Relaxed structures: Tl2PtCl4Br2

In Tl2PtCl4Br2, one Pt atom in 4 was replaced by Sb or Bi. All runs used one cell of 36 atoms, in which the atoms and the lattice relaxed.

Tl2PtCl4Br2 (I4/mmm), relaxed in r2SCAN:
{"group": "I4/mmm", "cell": {"a": 7.073, "c": 10.053}, "sites": [["Br", "4e", 0, 0, 0.2464], ["Cl", "8h", 0.2331, 0.2331, 0], ["Pt", "2a", 0, 0, 0], ["Tl", "4d", 0, 0.5, 0.25]]}

Sb substituting for Pt in Tl2PtCl4Br2 (I4/mmm), 1 in 4, spin-polarized, relaxed in r2SCAN:
{"group": "I4/mmm", "cell": {"a": 10.043, "c": 20.282}, "sites": [["Br", "4e", 0, 0, 0.1317], ["Br", "4e", 0, 0, 0.3777], ["Br", "8g", 0, 0.5, 0.1279], ["Cl", "8i", 0, 0.2507, 0], ["Cl", "8j", 0, 0.2322, 0.5], ["Cl", "16n", 0, 0.2677, 0.2503], ["Pt", "2b", 0, 0, 0.5], ["Pt", "4d", 0, 0.5, 0.25], ["Sb", "2a", 0, 0, 0], ["Tl", "16m", 0.2473, 0.2473, 0.3736]]}

Sb substituting for Pt in Tl2PtCl4Br2 (I4/mmm), 1 in 4, spin-polarized, relaxed in PBEsol:
{"group": "I4/mmm", "cell": {"a": 9.848, "c": 19.998}, "sites": [["Br", "4e", 0, 0, 0.1331], ["Br", "4e", 0, 0, 0.3768], ["Br", "8g", 0, 0.5, 0.127], ["Cl", "8i", 0, 0.255, 0], ["Cl", "8j", 0, 0.2351, 0.5], ["Cl", "16n", 0, 0.2647, 0.2503], ["Pt", "2b", 0, 0, 0.5], ["Pt", "4d", 0, 0.5, 0.25], ["Sb", "2a", 0, 0, 0], ["Tl", "16m", 0.2473, 0.2473, 0.3736]]}

Bi substituting for Pt in Tl2PtCl4Br2 (I4/mmm), 1 in 4, relaxed in r2SCAN:
{"group": "I4/mmm", "cell": {"a": 10.052, "c": 20.302}, "sites": [["Bi", "2a", 0, 0, 0], ["Br", "4e", 0, 0, 0.1361], ["Br", "4e", 0, 0, 0.3778], ["Br", "8g", 0, 0.5, 0.1282], ["Cl", "8i", 0, 0.2609, 0], ["Cl", "8j", 0, 0.2318, 0.5], ["Cl", "16n", 0, 0.268, 0.2506], ["Pt", "2b", 0, 0, 0.5], ["Pt", "4d", 0, 0.5, 0.25], ["Tl", "16m", 0.2485, 0.2485, 0.3747]]}

Bi substituting for Pt in Tl2PtCl4Br2 (I4/mmm), 1 in 4, relaxed in PBEsol:
{"group": "I4/mmm", "cell": {"a": 9.859, "c": 20.013}, "sites": [["Bi", "2a", 0, 0, 0], ["Br", "4e", 0, 0, 0.1379], ["Br", "4e", 0, 0, 0.377], ["Br", "8g", 0, 0.5, 0.1272], ["Cl", "8i", 0, 0.2656, 0], ["Cl", "8j", 0, 0.2346, 0.5], ["Cl", "16n", 0, 0.2651, 0.2507], ["Pt", "2b", 0, 0, 0.5], ["Pt", "4d", 0, 0.5, 0.25], ["Tl", "16m", 0.2493, 0.2493, 0.375]]}
